Relaxed structures: CoNi2Al2

Films of CoNi2Al2 were cut with (0001) or (10-11) faces. Each has the bulk's composition, and bare surfaces. Indices refer to the conventional cell of the ordered crystal (R-3m). The in-plane lattice was held at the bulk's, and all atoms relaxed.

CoNi2Al2 (R-3m), spin-polarized, relaxed in PBEsol:
{"group": "R-3m", "cell": {"a": 2.634, "c": 29.032}, "sites": [["Al", "6c", 0, 0, 0.3995], ["Co", "3a", 0, 0, 0], ["Ni", "6c", 0, 0, 0.2005]]}

The (0001) surface of CoNi2Al2 (R-3m), 9.7 Å film, spin-polarized, relaxed in r2SCAN:
5
Lattice="2.6395 0 0 -1.3197 2.2859 0 0 0 20.7125" pbc="T T F"
Ni 0 0 6.513
Al 0 1.524 8.396
Co 1.32 0.762 10.356
Al 0 0 12.317
Ni 0 1.524 14.2

The (0001) surface of CoNi2Al2 (R-3m), 9.7 Å film, spin-polarized, relaxed in PBEsol:
5
Lattice="2.6345 0 0 -1.3172 2.2815 0 0 0 20.7125" pbc="T T F"
Ni 0 0 6.562
Al 0 1.521 8.446
Co 1.317 0.761 10.356
Al 0 0 12.267
Ni 0 1.521 14.151

The (10-11) surface of CoNi2Al2 (R-3m), 9.1 Å film, spin-polarized, relaxed in r2SCAN:
20
Lattice="9.9237 0.0155 0 -0.3551 2.6155 0 0 0 21.6445" pbc="T T F"
Ni 4.627 0.628 7.134
Al 8.098 2.431 7.109
Al 2.354 0.32 7.462
Co 0.218 1.361 7.866
Ni 6.021 2.149 8.292
Ni 3.75 1.841 9.034
Al 7.736 1.05 9.456
Al 1.642 1.555 9.903
Co 9.441 2.614 9.855
Ni 5.533 0.751 10.434
Ni 3.315 0.45 11.21
Al 6.851 2.262 11.742
Co 8.976 1.219 11.789
Al 1.112 0.151 12.189
Ni 4.743 1.976 12.61
Ni 2.472 1.667 13.352
Co 8.275 2.455 13.779
Al 6.494 0.882 14.182
Ni 4.221 0.573 14.51
Al 0.395 1.386 14.535

The (10-11) surface of CoNi2Al2 (R-3m), 9.1 Å film, spin-polarized, relaxed in PBEsol:
20
Lattice="9.7961 0.0007 0 -0.3544 2.6105 0 0 0 21.6445" pbc="T T F"
Ni 4.663 0.633 7.081
Al 8.106 2.43 7.112
Al 2.385 0.324 7.381
Co 0.291 1.369 7.877
Ni 6.025 2.147 8.289
Ni 3.75 1.838 8.981
Al 7.712 1.047 9.496
Al 1.688 1.558 9.855
Co 9.412 2.607 9.879
Ni 5.469 0.742 10.41
Ni 3.264 0.443 11.235
Co 8.763 1.19 11.766
Al 6.69 2.238 11.79
Al 1.02 0.139 12.148
Ni 4.628 1.958 12.663
Ni 2.353 1.649 13.355
Co 8.087 2.427 13.767
Al 6.347 0.862 14.263
Al 0.272 1.366 14.532
Ni 4.069 0.552 14.563
